Crystal record: EuAu3Ge (P4/nmm)

The starting structure is that of SrAu3Ge (P4/nmm), with Sr replaced by Eu.

Method
VASP relaxed the atoms and the lattice in PBE+U, with PBE PAW potentials (Ge_d, Eu, Au), a 520 eV cutoff, Gaussian smearing of 0.1 eV, U = 6 eV on Eu f and 4×4×3 k-points along the computed cell's own vectors. The spins are collinear and spin–orbit coupling is left out, so no moment has an orbital part. An atom's moment is the part within a sphere round it, so the atoms' moments needn't add up to the cell's. In a test, a search of spin orders like the one below ended with antiparallel spins for three in four known antiferromagnets, and with parallel ones for seven in eight ferromagnets.

Computing times, on virtual CPUs of a shared Intel Xeon server
Method | k-points | Work | Runs | Total CPU time
PBE+U (VASP) | 4×4×3 | 1 cell of 20 atoms, relaxed | 10 | 28 h
A total includes any relaxation, mostly from another method's geometry, and further runs for band edges, spin states, other properties or references, whose cells and meshes can differ.

The PBE+U formation energy is against the pure elements, each relaxed by the same method, and has no fitted corrections. In a test on known compounds, such values lay typically 0.05 eV per atom from measured enthalpies, and over 0.18 in one case of ten. It doesn't show whether the crystal is stable against other compounds.

Results
Property | Method and value
Net spin moment of the 20-atom cell | PBE+U gives 0.00 μB
Formation energy | PBE+U gives −0.518 eV/atom
Volume | PBE+U gives 22.59 Å³ per atom

In PBE+U the state given has antiparallel spins that cancel, and no gap or one of under 0.1 eV. Its spins started with sizes of 7 μB on Eu. The cell was doubled to hold this order. The crystal was first relaxed from a start with parallel spins, and two other patterns of signs were then tried at that geometry. The lower lay 5 meV per atom of Eu below the first state, so it was relaxed in its turn and is the one given. The first had parallel spins, with a net moment of 28.48 μB for this cell. So small a difference leaves the true order open. The relaxation kept the symmetry of the atoms and their starting spins. Any distortions of under 0.02 Å were then averaged out.

Structure
The crystal is tetragonal (P4/nmm). Its 20-atom cell in fractional coordinates:
a, b, c = 6.396, 6.396, 11.047 Å; α, β, γ = 90°, 90°, 90°
Ge 0.5 0 0.3648
Ge 0 0.5 0.1352
Ge 0.5 0 0.8648
Ge 0 0.5 0.6352
Eu 0.5 0.5 0
Eu 0 0 0
Eu 0.5 0.5 0.5
Eu 0 0 0.5
Au 0.25 0.25 0.25
Au 0.25 0.75 0.25
Au 0.75 0.25 0.25
Au 0.75 0.75 0.25
Au 0.5 0 0.0886
Au 0 0.5 0.4114
Au 0.25 0.25 0.75
Au 0.25 0.75 0.75
Au 0.75 0.25 0.75
Au 0.75 0.75 0.75
Au 0.5 0 0.5886
Au 0 0.5 0.9114

Spin moments in μB, in the same order of atoms:
PBE+U: 0.00 0.00 0.00 0.00 6.74 −6.74 −6.74 6.74 0.00 0.00 0.00 0.00 0.00 0.00 0.00 0.00 0.00 0.00 0.00 0.00